Relaxed structures: VCo3

The amount of Hf in VCo3 was varied, by putting it in place of one V atom in cells of 32 and 16 atoms. In each cell the atoms and the lattice relaxed.

VCo3 (Pm-3m), relaxed in optB86b-vdW (VASP):
{"group": "Pm-3m", "cell": {"a": 3.483}, "sites": [["Co", "3c", 0, 0.5, 0.5], ["V", "1a", 0, 0, 0]]}

VCo3 (Pm-3m), relaxed in HISS (our DFT code):
{"group": "Pm-3m", "cell": {"a": 3.439}, "sites": [["Co", "3c", 0, 0.5, 0.5], ["V", "1a", 0, 0, 0]]}

Hf substituting for V in VCo3 (Pm-3m), 12.5% Hf, relaxed in r2SCAN (our DFT code):
{"group": "Pm-3m", "cell": {"a": 7.001}, "sites": [["Co", "12i", 0, 0.2578, 0.2578], ["Co", "12j", 0.2514, 0.2514, 0.5], ["Hf", "1a", 0, 0, 0], ["V", "1b", 0.5, 0.5, 0.5], ["V", "3c", 0, 0.5, 0.5], ["V", "3d", 0, 0, 0.5]]}

Hf substituting for V in VCo3 (Pm-3m), 12.5% Hf, relaxed in PBEsol (our DFT code):
{"group": "Pm-3m", "cell": {"a": 6.98}, "sites": [["Co", "12i", 0, 0.2579, 0.2579], ["Co", "12j", 0.2514, 0.2514, 0.5], ["Hf", "1a", 0, 0, 0], ["V", "1b", 0.5, 0.5, 0.5], ["V", "3c", 0, 0.5, 0.5], ["V", "3d", 0, 0, 0.5]]}

Hf substituting for V in VCo3 (Pm-3m), 12.5% Hf, relaxed in optB86b-vdW (VASP):
{"group": "Pm-3m", "cell": {"a": 7.013}, "sites": [["Co", "12i", 0, 0.2578, 0.2578], ["Co", "12j", 0.2514, 0.2514, 0.5], ["Hf", "1a", 0, 0, 0], ["V", "1b", 0.5, 0.5, 0.5], ["V", "3c", 0, 0.5, 0.5], ["V", "3d", 0, 0, 0.5]]}

Hf substituting for V in VCo3 (Pm-3m), 12.5% Hf, relaxed in mBEEF (VASP):
{"group": "Pm-3m", "cell": {"a": 6.971}, "sites": [["Co", "12i", 0, 0.2572, 0.2572], ["Co", "12j", 0.2511, 0.2511, 0.5], ["Hf", "1a", 0, 0, 0], ["V", "1b", 0.5, 0.5, 0.5], ["V", "3c", 0, 0.5, 0.5], ["V", "3d", 0, 0, 0.5]]}

Hf substituting for V in VCo3 (Pm-3m), 12.5% Hf, relaxed in r2SCAN+SOC (our DFT code):
{"group": "Pm-3m", "cell": {"a": 7.001}, "sites": [["Co", "12i", 0, 0.2577, 0.2577], ["Co", "12j", 0.2514, 0.2514, 0.5], ["Hf", "1a", 0, 0, 0], ["V", "1b", 0.5, 0.5, 0.5], ["V", "3c", 0, 0.5, 0.5], ["V", "3d", 0, 0, 0.5]]}

Hf substituting for V in VCo3 (Pm-3m), 12.5% Hf, relaxed in HISS (our DFT code):
{"group": "Pm-3m", "cell": {"a": 6.93}, "sites": [["Co", "12i", 0, 0.2579, 0.2579], ["Co", "12j", 0.2508, 0.2508, 0.5], ["Hf", "1a", 0, 0, 0], ["V", "1b", 0.5, 0.5, 0.5], ["V", "3c", 0, 0.5, 0.5], ["V", "3d", 0, 0, 0.5]]}

Hf substituting for V in VCo3 (Pm-3m), 12.5% Hf, relaxed in HSE06 (our DFT code):
{"group": "Pm-3m", "cell": {"a": 6.968}, "sites": [["Co", "12i", 0, 0.258, 0.258], ["Co", "12j", 0.2509, 0.2509, 0.5], ["Hf", "1a", 0, 0, 0], ["V", "1b", 0.5, 0.5, 0.5], ["V", "3c", 0, 0.5, 0.5], ["V", "3d", 0, 0, 0.5]]}

Hf substituting for V in VCo3 (Pm-3m), 25% Hf, relaxed in r2SCAN (our DFT code):
{"group": "Im-3m", "cell": {"a": 7.05}, "sites": [["Co", "24h", 0, 0.2568, 0.2568], ["Hf", "2a", 0, 0, 0], ["V", "6b", 0, 0, 0.5]]}

Hf substituting for V in VCo3 (Pm-3m), 25% Hf, relaxed in PBEsol (our DFT code):
{"group": "Im-3m", "cell": {"a": 7.027}, "sites": [["Co", "24h", 0, 0.2569, 0.2569], ["Hf", "2a", 0, 0, 0], ["V", "6b", 0, 0, 0.5]]}

Hf substituting for V in VCo3 (Pm-3m), 25% Hf, relaxed in optB86b-vdW (VASP):
{"group": "Im-3m", "cell": {"a": 7.061}, "sites": [["Co", "24h", 0, 0.2568, 0.2568], ["Hf", "2a", 0, 0, 0], ["V", "6b", 0, 0, 0.5]]}

Hf substituting for V in VCo3 (Pm-3m), 25% Hf, relaxed in mBEEF (VASP):
{"group": "Im-3m", "cell": {"a": 7.014}, "sites": [["Co", "24h", 0, 0.2561, 0.2561], ["Hf", "2a", 0, 0, 0], ["V", "6b", 0, 0, 0.5]]}

Hf substituting for V in VCo3 (Pm-3m), 25% Hf, relaxed in r2SCAN+SOC (our DFT code):
{"group": "Im-3m", "cell": {"a": 7.048}, "sites": [["Co", "24h", 0, 0.2567, 0.2567], ["Hf", "2a", 0, 0, 0], ["V", "6b", 0, 0, 0.5]]}

Hf substituting for V in VCo3 (Pm-3m), 25% Hf, relaxed in HISS (our DFT code):
{"group": "Im-3m", "cell": {"a": 6.983}, "sites": [["Co", "24h", 0, 0.2564, 0.2564], ["Hf", "2a", 0, 0, 0], ["V", "6b", 0, 0, 0.5]]}

Hf substituting for V in VCo3 (Pm-3m), 25% Hf, relaxed in HSE06 (our DFT code):
{"group": "Im-3m", "cell": {"a": 7.019}, "sites": [["Co", "24h", 0, 0.2567, 0.2567], ["Hf", "2a", 0, 0, 0], ["V", "6b", 0, 0, 0.5]]}
